Relaxed structures from a DFT study of interstitial Li in Si2ON2 (Cmc21)

They can include metastable forms and reference structures, such as a clean host or a free molecule. Learned potentials proposed many of the starting structures, and made any amorphous part.

A periodic cell (LiN64O32Si64, charge -3), relaxed in r2SCAN:
161
Lattice="-8.8846 0 9.712 8.8846 0 9.712 -8.8846 11.0019 0" pbc="T T T"
N -6.41 7.584 0.742
O -8.885 8.765 2.001
Si -2.837 1.863 2.424
Si -1.587 4.671 2.417
Si -6.086 7.481 2.433
Si -10.041 10.048 2.433
Si -7.729 10.048 2.434
O -4.495 7.166 2.664
N -1.939 0.645 3.175
N 1.94 0.645 3.176
N -2.493 3.418 3.165
N -6.946 6.181 3.187
N -6.494 8.957 3.201
Si -1.565 0.814 4.814
Si 1.566 0.814 4.815
Si -2.865 3.562 4.835
Si -1.588 6.332 4.837
Si -11.749 9.105 4.827
Si -6.02 9.105 4.827
Si -6.015 3.568 4.862
Si -7.307 6.342 4.861
O 0.001 1.143 5.137
O -4.439 3.9 5.083
O -8.884 6.655 5.12
O -4.434 9.411 5.07
N -6.377 2.063 5.608
N -2.483 2.067 5.603
N 2.485 2.067 5.603
N -6.935 4.823 5.611
N -1.955 4.816 5.594
N -6.373 7.58 5.613
N -2.504 7.568 5.599
N -10.835 10.327 5.627
N -6.932 10.328 5.628
Si -6.037 1.862 7.294
Si -2.866 1.92 7.268
Si 2.867 1.92 7.268
Si -7.298 4.672 7.288
Si -1.579 4.673 7.263
Si 1.579 4.672 7.263
Si -11.782 7.444 7.281
Si -5.987 7.443 7.281
Si -2.819 7.474 7.29
Si -10.459 10.18 7.286
Si -7.31 10.18 7.286
O -4.433 1.611 7.511
O 4.434 1.612 7.512
O -8.884 4.392 7.531
O 0 4.356 7.498
O -4.41 7.166 7.537
O -8.884 9.848 7.542
N -6.934 0.64 8.027
N -1.938 0.687 8.045
N 1.939 0.687 8.045
N -6.382 3.422 8.029
N -2.483 3.425 8.034
N 2.483 3.425 8.035
N -10.858 6.19 8.036
N -6.911 6.19 8.036
N -1.976 6.159 8.028
N 1.977 6.159 8.028
N -11.388 8.944 8.049
N -6.38 8.944 8.049
N -2.392 8.947 8.054
Si -7.337 0.817 9.667
Si -1.578 0.825 9.717
Si 1.579 0.825 9.717
Si 7.338 0.817 9.667
Si -6.017 3.549 9.705
Si -2.868 3.577 9.703
Si 2.868 3.577 9.703
Si -10.471 6.334 9.708
Si -7.298 6.334 9.708
Si -1.595 6.324 9.689
Si 1.595 6.324 9.689
Si -14.96 9.132 9.699
Si -11.795 9.091 9.714
Si -5.974 9.091 9.714
Si -2.809 9.131 9.698
O 0 6.668 9.84
O -8.884 1.268 9.923
O -4.44 3.904 9.942
O 4.44 3.904 9.942
O -8.884 6.657 9.935
Li 0.006 8.838 9.885
O -13.367 9.432 9.948
O -4.402 9.431 9.949
O 0 1.132 9.969
N -6.376 2.045 10.456
N 6.376 2.045 10.456
N -2.491 2.075 10.468
N 2.491 2.076 10.469
N -10.834 4.816 10.453
N -6.934 4.816 10.453
N -1.938 4.819 10.463
N 1.938 4.819 10.464
N -11.41 7.574 10.463
N -6.359 7.574 10.464
N -2.475 7.583 10.454
N -15.974 10.298 10.452
N -10.851 10.322 10.47
N -6.918 10.322 10.47
N -1.796 10.299 10.452
Si -6.047 1.864 12.136
Si -2.876 1.923 12.144
Si 2.876 1.923 12.144
Si -7.297 4.671 12.13
Si -1.576 4.678 12.143
Si 1.576 4.678 12.144
Si -11.797 7.439 12.142
Si -5.972 7.439 12.143
Si -2.799 7.481 12.144
Si -10.466 10.178 12.146
Si -7.304 10.178 12.146
O -8.885 9.857 12.347
O -4.445 1.612 12.371
O 4.445 1.612 12.371
O 0 4.345 12.368
O -8.884 4.398 12.368
O -4.39 7.166 12.377
N -1.947 0.687 12.892
N 1.947 0.687 12.892
N -6.391 3.418 12.877
N -2.495 3.435 12.896
N 2.495 3.435 12.896
N -10.884 6.177 12.88
N -6.884 6.176 12.88
N -1.938 6.181 12.898
N -11.383 8.934 12.895
N -6.387 8.934 12.896
N -2.391 8.957 12.912
Si -6.019 3.563 14.548
Si -7.296 6.332 14.55
Si -1.563 0.819 14.581
Si 1.563 0.819 14.581
Si -2.869 3.568 14.574
Si -1.577 6.342 14.573
Si -11.722 9.109 14.59
Si -6.047 9.109 14.59
O -8.884 6.585 14.707
O 0 1.237 14.754
O -4.445 3.901 14.796
O -4.451 9.412 14.782
N -2.507 2.063 15.32
N -6.929 4.816 15.306
N -1.948 4.823 15.323
N -6.38 7.568 15.311
N -2.512 7.58 15.325
N -10.762 10.319 15.315
N -7.008 10.318 15.315
O -8.885 8.769 16.629
Si -2.847 1.862 17.006
Si -1.586 4.672 17
Si -6.065 7.474 17.003
Si -10.042 10.036 16.966
Si -7.729 10.036 16.966
O -4.474 7.167 17.25
N -1.95 0.64 17.738
N -2.502 3.422 17.741
N -6.494 8.947 17.767
Si -2.867 3.549 19.417

A periodic cell (LiN64O32Si64, charge -2, atomic moments summing to 0.3 μB), relaxed in r2SCAN:
161
Lattice="-8.8846 0 9.712 8.8846 0 9.712 -8.8846 11.0019 0" pbc="T T T"
Si -2.865 3.57 0.02
N -6.397 7.576 0.751
Si -2.866 1.918 2.437
Si -1.553 4.664 2.436
Si -6.022 7.423 2.421
Si -10.406 10.18 2.439
Si -7.216 10.256 2.437
O -4.447 7.089 2.658
O -8.812 9.986 2.693
N -1.966 0.669 3.19
N 2.212 0.695 3.216
N -2.485 3.425 3.192
N -6.953 6.192 3.183
N -6.384 8.929 3.182
Si 1.631 0.87 4.824
Si -1.553 0.817 4.851
Si -6.015 3.581 4.856
Si -2.854 3.566 4.866
Si -7.343 6.327 4.854
Si -1.574 6.324 4.86
Si -11.725 9.06 4.851
Si -6.043 9.072 4.858
O 0.029 1.129 4.999
O -4.442 9.471 5.011
O -4.433 3.884 5.102
O -8.914 6.624 5.108
N -6.403 2.072 5.602
N -2.471 2.058 5.617
N -6.936 4.828 5.605
N -1.927 4.812 5.616
N -2.536 7.549 5.617
N -6.395 7.571 5.614
N -10.813 10.311 5.616
N -6.915 10.342 5.618
N 2.43 2.116 5.672
Si -6.03 1.932 7.28
Si -2.865 1.915 7.293
Si 2.875 1.945 7.3
Si -7.345 4.673 7.273
Si -1.568 4.661 7.297
Si 1.574 4.675 7.271
Si -11.75 7.404 7.274
Si -6.033 7.425 7.295
Si -2.88 7.415 7.3
Si -10.452 10.173 7.296
Si -7.303 10.2 7.288
Si -1.576 10.171 7.295
O -4.451 1.609 7.492
O 4.452 1.594 7.518
O -8.915 4.354 7.499
O -4.458 7.105 7.533
O -8.872 9.857 7.522
O 0.004 4.358 7.565
N -6.952 0.687 8.032
N -6.416 3.441 8.015
N -2.484 3.42 8.033
N -10.845 6.154 8.027
N -6.963 6.187 8.035
N -1.95 6.178 8.039
N 1.941 6.19 8.034
N -11.36 8.912 8.036
N -6.38 8.947 8.04
N -2.504 8.926 8.049
N -1.954 0.669 8.051
N 1.943 0.697 8.059
N 2.511 3.455 8.059
Si 1.531 0.84 9.722
Si 7.337 0.817 9.734
Si -7.273 0.864 9.726
Si -6.004 3.594 9.691
Si -2.892 3.562 9.72
Si 2.869 3.588 9.726
Si -10.46 6.307 9.693
Si -7.317 6.323 9.718
Si -1.581 6.31 9.719
Si 1.564 6.335 9.704
Si -14.898 9.085 9.706
Si -11.74 9.066 9.709
Si -6.018 9.092 9.719
Si -2.866 9.077 9.727
Si -1.641 0.856 9.754
O -4.447 4.037 9.797
O -8.891 6.658 9.947
O -0.008 6.667 9.945
O -13.319 9.365 9.927
O -8.864 1.149 9.977
O -0.04 1.16 9.967
O 4.444 3.883 10.009
O -4.441 9.427 9.967
N -6.345 2.095 10.431
N -2.605 2.057 10.463
N 2.476 2.077 10.473
N 6.398 2.056 10.483
N -10.822 4.811 10.481
N -6.944 4.823 10.466
N -1.933 4.804 10.454
N 1.944 4.834 10.472
N -11.381 7.548 10.46
N -6.383 7.574 10.462
N -2.512 7.56 10.464
N -15.795 10.338 10.461
N -10.836 10.308 10.467
N -6.967 10.323 10.466
N -1.911 10.3 10.481
Si 2.867 1.932 12.139
Si -5.583 1.996 12.062
Si -1.603 4.63 12.145
Si 1.554 4.678 12.142
Si -11.751 7.407 12.131
Si -6.022 7.427 12.142
Si -2.85 7.416 12.148
Si -7.344 10.184 12.141
Si -3.343 1.957 12.176
Si -7.277 4.641 12.153
Si -10.516 10.226 12.155
O 4.441 1.619 12.381
O -8.87 4.35 12.391
O -0.005 4.346 12.377
O -4.439 7.158 12.399
O -8.923 9.925 12.398
N -2.548 3.443 12.849
N -2.127 0.661 12.929
N 1.97 0.679 12.89
N -6.341 3.441 12.899
N 2.502 3.445 12.893
N -10.835 6.169 12.903
N -6.952 6.191 12.887
N -1.931 6.177 12.876
N -11.372 8.905 12.897
N -6.421 8.937 12.891
N -2.429 8.922 12.897
Li -4.442 0.207 13.594
O -4.216 2.025 13.817
Si -3.108 3.376 14.48
Si -1.6 0.837 14.552
Si 1.577 0.819 14.556
Si -5.972 3.576 14.566
Si -1.617 6.242 14.569
Si -7.322 6.322 14.563
Si -11.727 9.059 14.569
Si -6.007 9.076 14.557
O 0.001 1.083 14.736
O -8.897 6.7 14.807
O -4.425 9.397 14.76
O -4.497 4.111 15.042
N -2.01 4.748 15.28
N -7.001 4.812 15.308
N -2.502 7.548 15.314
N -6.384 7.569 15.316
N -10.839 10.306 15.339
N -6.915 10.321 15.325
N -2.339 2.095 15.432
Si -1.62 4.637 16.929
Si -2.839 1.922 17.023
Si -6.016 7.426 16.99
Si -7.312 10.181 16.994
O -4.445 7.117 17.248
O -8.885 9.838 17.227
N -6.393 8.935 17.747
N -1.947 0.658 17.791
N -2.504 3.426 17.79

A periodic cell (LiN64O32Si64, atomic moments summing to 0.5 μB), relaxed in r2SCAN:
161
Lattice="-8.8846 0 9.712 8.8846 0 9.712 -8.8846 11.0019 0" pbc="T T T"
N -6.373 7.575 0.741
Si -2.864 1.918 2.42
Si -1.569 4.667 2.425
Si -6.002 7.426 2.42
Si -7.313 10.168 2.427
O -4.431 7.088 2.669
O -8.885 9.837 2.683
N -1.942 0.678 3.181
N 1.942 0.679 3.181
N -2.501 3.432 3.179
N -6.937 6.187 3.175
N -6.374 8.931 3.181
Si -2.883 3.568 4.848
Si -1.573 0.823 4.853
Si 1.573 0.823 4.853
Si -6.023 3.565 4.857
Si -7.31 6.326 4.853
Si -1.587 6.322 4.858
Si -11.772 9.077 4.854
Si -5.997 9.078 4.854
O 0 1.145 5.106
O -4.45 3.897 5.095
O -8.885 6.655 5.09
O -4.424 9.403 5.102
N -6.386 2.054 5.607
N -2.499 2.067 5.608
N 2.5 2.067 5.608
N -6.946 4.812 5.605
N -1.961 4.815 5.607
N -6.373 7.564 5.606
N -2.487 7.578 5.61
N -10.838 10.316 5.606
N -6.931 10.316 5.606
Si -6.039 1.881 7.286
Si -2.885 1.916 7.278
Si 2.886 1.916 7.278
Si -7.311 4.661 7.281
Si -1.586 4.663 7.273
Si 1.586 4.663 7.273
Li 0 7.204 7.305
Si -11.755 7.415 7.282
Si -6.014 7.416 7.282
Si -2.884 7.471 7.282
Si -10.46 10.171 7.277
Si -7.309 10.171 7.278
O -4.452 1.591 7.525
O 4.452 1.591 7.525
O -8.885 4.346 7.526
O 0 4.371 7.502
O -4.437 7.086 7.537
O -8.884 9.854 7.519
N -6.962 0.646 8.042
N -1.947 0.683 8.031
N 1.947 0.683 8.031
N -6.391 3.414 8.033
N -2.509 3.438 8.034
N 2.509 3.438 8.034
N -10.834 6.173 8.037
N -6.935 6.173 8.037
N -1.877 6.227 8.002
N 1.877 6.227 8.002
N -11.381 8.926 8.034
N -6.387 8.927 8.034
N -2.5 8.97 8.019
Si -7.317 0.819 9.703
Si -1.572 0.828 9.704
Si 1.573 0.828 9.704
Si 7.318 0.818 9.703
Si -11.747 3.568 9.704
Si -6.022 3.569 9.704
Si -2.878 3.575 9.71
Si 2.878 3.575 9.711
Si -10.458 6.322 9.708
Si -7.312 6.323 9.708
Si -1.585 6.337 9.716
Si 1.585 6.337 9.716
Si -14.898 9.1 9.684
Si -11.754 9.077 9.707
Si -6.015 9.078 9.708
Si -2.871 9.1 9.684
O 0 1.158 9.946
O 0 6.671 9.911
O -8.884 1.146 9.984
O -4.447 3.903 9.952
O 4.448 3.903 9.952
O -8.885 6.647 9.951
O -13.323 9.405 9.954
O -4.446 9.405 9.955
N -6.391 2.064 10.463
N -2.501 2.069 10.46
N 2.501 2.07 10.46
N 6.391 2.063 10.463
N -10.827 4.814 10.467
N -6.942 4.814 10.468
N -1.947 4.823 10.455
N 1.947 4.824 10.455
N -11.381 7.566 10.462
N -6.388 7.566 10.462
N -2.512 7.575 10.453
N -15.83 10.313 10.47
N -10.825 10.319 10.455
N -6.944 10.32 10.456
N -1.938 10.313 10.469
Si -6.02 1.919 12.133
Si -2.873 1.919 12.135
Si 2.874 1.919 12.135
Si -7.315 4.668 12.138
Si -1.577 4.675 12.137
Si 1.577 4.675 12.137
Si -11.746 7.427 12.137
Si -6.024 7.428 12.137
Si -2.883 7.426 12.131
Si -10.458 10.175 12.131
Si -7.312 10.175 12.131
Si -1.572 10.167 12.139
O -4.447 1.6 12.377
O 4.447 1.601 12.377
O -8.885 4.34 12.392
O 0 4.36 12.362
O -4.454 7.088 12.381
O -8.885 9.852 12.369
N -1.957 0.676 12.881
N 1.957 0.676 12.881
N -6.383 3.433 12.891
N -2.498 3.43 12.889
N 2.499 3.431 12.889
N -10.798 6.191 12.895
N -6.971 6.192 12.895
N -1.948 6.187 12.887
N -11.379 8.932 12.888
N -6.39 8.933 12.888
N -2.511 8.931 12.892
Si -1.558 0.829 14.554
Si 1.558 0.829 14.554
Si -6.002 3.569 14.56
Si -2.861 3.564 14.569
Si -7.298 6.322 14.57
Si -1.575 6.326 14.565
Si -11.728 9.101 14.567
Si -6.041 9.102 14.568
O 0 1.236 14.726
O -4.434 3.897 14.806
O -4.46 9.403 14.814
O -8.885 6.625 14.936
N -2.498 2.053 15.319
N -6.923 4.815 15.319
N -1.939 4.812 15.317
N -6.398 7.579 15.323
N -2.511 7.564 15.318
N -10.766 10.316 15.299
N -7.004 10.317 15.299
Si -2.845 1.881 16.999
Si -1.574 4.661 16.992
Si -6.001 7.471 16.994
Si -10.243 10.135 16.962
Si -7.527 10.136 16.963
O -8.885 9.081 17.071
O -4.448 7.087 17.249
N -2.493 3.414 17.745
N -6.386 8.97 17.732
N -1.921 0.645 17.754

A periodic cell (LiN32O16Si32, charge +1), relaxed in r2SCAN:
81
Lattice="8.8846 -5.5009 0 -8.8846 -5.5009 0 0 -5.5009 -9.712" pbc="T T T"
O -4.449 -12.604 -9.462
O 4.434 -12.607 -9.463
O -0.006 -9.851 -9.477
O -0.006 -15.327 -9.341
N 2.476 -14.42 -8.952
N -6.944 -11.684 -8.967
N -1.956 -11.674 -8.966
N 1.941 -11.677 -8.967
N 6.927 -11.68 -8.965
N -2.497 -8.928 -8.96
N 2.485 -8.931 -8.962
N -2.488 -14.417 -8.948
Li 0.016 -14.481 -7.374
Si -1.591 -11.829 -7.299
Si 1.572 -11.83 -7.301
Si -5.979 -9.075 -7.293
Si -2.852 -9.081 -7.288
Si 2.836 -9.083 -7.29
Si 5.963 -9.074 -7.289
Si -1.583 -6.334 -7.295
Si 1.566 -6.335 -7.297
O -0.008 -12.303 -7.109
O -0.009 -6.647 -7.05
O -4.426 -9.436 -7.031
O 4.409 -9.437 -7.03
N -7.015 -10.272 -6.571
N 6.994 -10.274 -6.564
N -2.517 -13.068 -6.533
N 2.494 -13.073 -6.535
N -1.902 -10.317 -6.537
N 1.887 -10.318 -6.539
N -2.51 -7.561 -6.535
N 2.496 -7.561 -6.536
Si 1.558 -10.175 -4.851
Si -6.013 -7.417 -4.855
Si -2.873 -7.422 -4.858
Si 2.857 -7.424 -4.858
Si 5.996 -7.414 -4.852
Si -1.587 -4.661 -4.854
Si 1.568 -4.663 -4.856
Si -1.573 -10.173 -4.849
O -0.007 -4.298 -4.661
O -0.007 -9.85 -4.58
O -4.443 -7.085 -4.619
O 4.426 -7.086 -4.611
N -1.952 -11.683 -4.103
N 1.935 -11.687 -4.105
N -6.375 -8.937 -4.112
N -2.503 -8.931 -4.107
N 2.49 -8.935 -4.11
N 6.362 -8.932 -4.109
N -1.942 -6.175 -4.117
N 1.922 -6.178 -4.119
Si -2.865 -9.077 -2.431
Si 2.852 -9.079 -2.434
Si -7.323 -6.336 -2.431
Si -1.58 -6.32 -2.437
Si 1.563 -6.323 -2.438
Si 7.309 -6.332 -2.43
Si -2.893 -3.576 -2.431
Si 2.88 -3.58 -2.434
O -0.007 -12.171 -2.181
O -4.434 -9.413 -2.179
O 4.421 -9.409 -2.179
O -0.009 -6.642 -2.186
N -1.916 -10.308 -1.674
N 1.905 -10.312 -1.676
N -6.383 -7.568 -1.683
N -2.501 -7.564 -1.682
N 2.483 -7.567 -1.683
N 6.369 -7.564 -1.681
N -1.958 -4.812 -1.684
N 1.944 -4.815 -1.686
Si -2.879 -7.411 -0.013
Si 2.863 -7.413 -0.015
Si -7.31 -4.676 -0.002
Si -1.579 -4.665 -0.014
Si 1.565 -4.667 -0.016
Si 7.297 -4.672 0.001
Si -2.88 -1.924 -0.009
Si 2.866 -1.927 -0.01

A periodic cell (LiN64O32Si64, charge +1), relaxed in r2SCAN:
161
Lattice="-8.8846 0 9.712 8.8846 0 9.712 -8.8846 11.0019 0" pbc="T T T"
N -6.381 7.571 0.752
Si -2.906 1.928 2.426
Li 0.016 2.021 2.362
Si -1.584 4.675 2.418
Si -6.001 7.421 2.423
Si -7.31 10.161 2.422
O -4.429 7.093 2.675
O -8.886 9.851 2.665
N -1.877 0.725 3.15
N 1.873 0.727 3.148
N -2.499 3.428 3.182
N -6.936 6.189 3.18
N -6.369 8.945 3.176
Si -1.58 0.833 4.864
Si 1.577 0.833 4.864
Si -6.022 3.581 4.855
Si -2.878 3.583 4.863
Si -7.314 6.334 4.852
Si -1.569 6.33 4.861
Si -11.762 9.079 4.855
Si -6.009 9.079 4.855
O -0.001 1.194 5.059
O -4.447 3.907 5.096
O -8.885 6.662 5.096
O -4.441 9.413 5.102
N -6.388 2.07 5.611
N -2.514 2.065 5.606
N 2.513 2.065 5.606
N -6.947 4.822 5.607
N -1.941 4.816 5.608
N -6.384 7.574 5.606
N -2.502 7.567 5.606
N -10.823 10.324 5.598
N -6.948 10.324 5.598
Si -6.025 1.927 7.283
Si -2.883 1.921 7.288
Si 2.882 1.921 7.288
Si -7.316 4.679 7.279
Si -1.573 4.67 7.286
Si 1.571 4.67 7.286
Si -11.757 7.426 7.279
Si -6.013 7.426 7.279
Si -2.872 7.422 7.281
Si -10.459 10.177 7.282
Si -7.312 10.176 7.282
Si -1.569 10.17 7.286
O -4.456 1.592 7.535
O 4.455 1.592 7.535
O -8.885 4.349 7.534
O -0.001 4.341 7.526
O -4.443 7.099 7.527
O -8.886 9.855 7.514
N -6.975 0.694 8.045
N -1.947 0.684 8.034
N 1.946 0.684 8.034
N -6.39 3.437 8.038
N -2.508 3.432 8.037
N 2.507 3.432 8.037
N -10.827 6.188 8.034
N -6.943 6.187 8.034
N -1.943 6.183 8.035
N 1.941 6.183 8.035
N -11.385 8.936 8.033
N -6.385 8.937 8.033
N -2.504 8.935 8.036
Si -7.304 0.824 9.716
Si -1.571 0.828 9.71
Si 1.571 0.828 9.709
Si 7.303 0.825 9.717
Si -11.759 3.589 9.702
Si -6.011 3.589 9.702
Si -2.867 3.579 9.714
Si 2.866 3.578 9.714
Si -10.457 6.337 9.704
Si -7.314 6.337 9.704
Si -1.572 6.331 9.71
Si 1.571 6.33 9.71
Si -14.891 9.074 9.705
Si -11.753 9.085 9.709
Si -6.017 9.085 9.708
Si -2.879 9.074 9.706
O 0 1.156 9.95
O -4.444 3.895 9.964
O 4.443 3.895 9.963
O -8.885 6.648 9.962
O 0 6.661 9.956
O -13.325 9.411 9.957
O -4.445 9.411 9.957
O -8.885 1.179 10.096
N -6.403 2.082 10.479
N -2.501 2.066 10.466
N 2.501 2.066 10.465
N 6.401 2.082 10.479
N -10.832 4.824 10.463
N -6.939 4.824 10.463
N -1.944 4.821 10.464
N 1.942 4.821 10.464
N -11.381 7.573 10.462
N -6.389 7.573 10.462
N -2.504 7.571 10.465
N -15.824 10.319 10.464
N -10.826 10.321 10.465
N -6.945 10.321 10.465
N -1.947 10.32 10.464
Si -5.978 1.927 12.138
Si -2.852 1.92 12.141
Si 2.852 1.919 12.141
Si -7.302 4.676 12.13
Si -1.573 4.678 12.137
Si 1.572 4.677 12.137
Si -11.743 7.427 12.136
Si -6.027 7.427 12.136
Si -2.884 7.421 12.136
Si -10.453 10.173 12.138
Si -7.317 10.173 12.138
Si -1.577 10.161 12.134
O -8.885 4.2 12.325
O -4.43 1.572 12.395
O 4.43 1.572 12.394
O -0.001 4.357 12.386
O -4.457 7.093 12.387
O -8.885 9.839 12.383
N -1.932 0.681 12.899
N 1.932 0.681 12.898
N -6.388 3.428 12.894
N -2.5 3.433 12.893
N 2.499 3.433 12.892
N -10.793 6.182 12.886
N -6.978 6.183 12.886
N -1.949 6.189 12.892
N -11.379 8.933 12.896
N -6.391 8.933 12.896
N -2.517 8.945 12.889
Si -1.569 0.827 14.573
Si 1.568 0.827 14.572
Si -6.008 3.583 14.575
Si -2.864 3.581 14.567
Si -7.317 6.33 14.573
Si -1.572 6.334 14.564
Si -11.753 9.081 14.568
Si -6.017 9.081 14.568
O 0 1.153 14.826
O -4.439 3.907 14.806
O -8.885 6.653 14.823
O -4.445 9.412 14.814
N -2.497 2.07 15.323
N -6.945 4.816 15.32
N -1.94 4.823 15.319
N -6.383 7.566 15.317
N -2.501 7.574 15.318
N -10.828 10.32 15.329
N -6.943 10.32 15.329
Si -2.86 1.927 16.995
Si -1.57 4.679 16.991
Si -6.014 7.422 16.993
Si -7.317 10.17 16.998
O -4.442 7.098 17.239
O -8.885 9.843 17.257
N -2.496 3.437 17.749
N -6.381 8.935 17.748
N -1.911 0.694 17.757

A periodic cell (LiN64O32Si64, charge +1), relaxed in r2SCAN:
161
Lattice="-8.8846 0 9.712 8.8846 0 9.712 -8.8846 11.0019 0" pbc="T T T"
N -6.381 7.57 0.751
Si -2.911 1.925 2.419
Si -1.582 4.672 2.417
Si -6.001 7.42 2.423
Si -7.308 10.161 2.419
Li 0.004 2.007 2.627
O -4.429 7.092 2.675
O -8.885 9.864 2.674
N -1.89 0.722 3.149
N 1.889 0.722 3.149
N -2.492 3.421 3.183
N -6.936 6.188 3.179
N -6.371 8.943 3.176
Si -1.587 0.829 4.861
Si 1.587 0.829 4.861
Si -6.022 3.579 4.855
Si -2.877 3.581 4.862
Si -7.313 6.332 4.851
Si -1.568 6.328 4.859
Si -11.758 9.076 4.854
Si -6.011 9.076 4.854
O 0 1.212 4.998
O -4.445 3.904 5.093
O -8.884 6.66 5.096
O -4.443 9.411 5.101
N -6.387 2.068 5.61
N -2.51 2.063 5.609
N 2.51 2.063 5.609
N -6.945 4.822 5.607
N -1.94 4.814 5.606
N -6.385 7.573 5.607
N -2.503 7.564 5.604
N -10.816 10.321 5.598
N -6.954 10.321 5.599
Si -6.025 1.925 7.283
Si -2.883 1.919 7.29
Si 2.883 1.919 7.29
Si -7.315 4.676 7.279
Si -1.572 4.669 7.285
Si 1.572 4.669 7.286
Si -11.756 7.423 7.28
Si -6.013 7.424 7.28
Si -2.872 7.42 7.28
Si -10.458 10.175 7.284
Si -7.311 10.174 7.285
Si -1.568 10.169 7.286
O -4.454 1.59 7.534
O 4.455 1.59 7.533
O -8.885 4.347 7.533
O 0 4.34 7.524
O -4.443 7.096 7.526
O -8.885 9.854 7.516
N -6.974 0.692 8.044
N -1.945 0.682 8.035
N 1.946 0.682 8.035
N -6.388 3.436 8.037
N -2.507 3.431 8.036
N 2.507 3.431 8.037
N -10.826 6.185 8.034
N -6.942 6.185 8.035
N -1.942 6.181 8.034
N 1.942 6.182 8.034
N -11.385 8.935 8.033
N -6.383 8.935 8.033
N -2.504 8.933 8.034
Si -7.309 0.826 9.717
Si -1.571 0.827 9.711
Si 1.571 0.827 9.711
Si 7.309 0.826 9.717
Si -11.76 3.586 9.701
Si -6.009 3.586 9.701
Si -2.867 3.579 9.714
Si 2.867 3.579 9.714
Si -10.456 6.335 9.704
Si -7.313 6.335 9.704
Si -1.571 6.33 9.709
Si 1.571 6.33 9.709
Si -14.892 9.074 9.704
Si -11.753 9.083 9.709
Si -6.016 9.083 9.709
Si -2.877 9.074 9.704
O 0 1.153 9.951
O -4.441 3.9 9.963
O 4.442 3.9 9.963
O -8.885 6.646 9.964
O 0 6.661 9.954
O -13.325 9.41 9.957
O -4.444 9.41 9.957
O -8.884 1.179 10.087
N -6.389 2.076 10.472
N -2.5 2.066 10.466
N 2.5 2.066 10.466
N 6.388 2.075 10.472
N -10.829 4.821 10.462
N -6.94 4.821 10.462
N -1.942 4.821 10.463
N 1.942 4.821 10.463
N -11.381 7.571 10.462
N -6.388 7.571 10.462
N -2.504 7.57 10.464
N -15.826 10.318 10.462
N -10.826 10.319 10.465
N -6.943 10.319 10.465
N -1.943 10.317 10.462
Si -5.973 1.926 12.131
Si -2.849 1.919 12.141
Si 2.849 1.919 12.142
Si -7.302 4.672 12.129
Si -1.572 4.677 12.137
Si 1.572 4.677 12.137
Si -11.743 7.425 12.136
Si -6.026 7.425 12.136
Si -2.883 7.419 12.135
Si -10.453 10.171 12.138
Si -7.317 10.171 12.138
Si -1.577 10.161 12.131
O -8.885 4.2 12.343
O -4.425 1.574 12.396
O 4.426 1.574 12.396
O 0 4.356 12.385
O -4.455 7.092 12.387
O -8.885 9.834 12.382
N -1.929 0.679 12.898
N 1.93 0.679 12.898
N -6.392 3.421 12.895
N -2.497 3.432 12.892
N 2.498 3.433 12.893
N -10.793 6.179 12.885
N -6.976 6.179 12.885
N -1.949 6.187 12.891
N -11.38 8.931 12.895
N -6.389 8.931 12.895
N -2.513 8.942 12.888
Si -1.569 0.825 14.572
Si 1.569 0.825 14.572
Si -6.008 3.581 14.574
Si -2.862 3.579 14.566
Si -7.316 6.329 14.571
Si -1.571 6.332 14.563
Si -11.754 9.079 14.567
Si -6.015 9.08 14.568
O 0 1.151 14.828
O -4.439 3.903 14.804
O -8.885 6.651 14.822
O -4.441 9.411 14.813
N -2.497 2.068 15.322
N -6.945 4.814 15.319
N -1.94 4.822 15.319
N -6.381 7.564 15.316
N -2.499 7.572 15.319
N -10.828 10.318 15.328
N -6.941 10.318 15.329
Si -2.859 1.924 16.995
Si -1.569 4.676 16.991
Si -6.013 7.421 16.992
Si -7.317 10.169 16.998
O -4.442 7.096 17.238
O -8.885 9.84 17.253
N -2.497 3.435 17.748
N -6.38 8.934 17.747
N -1.911 0.692 17.756
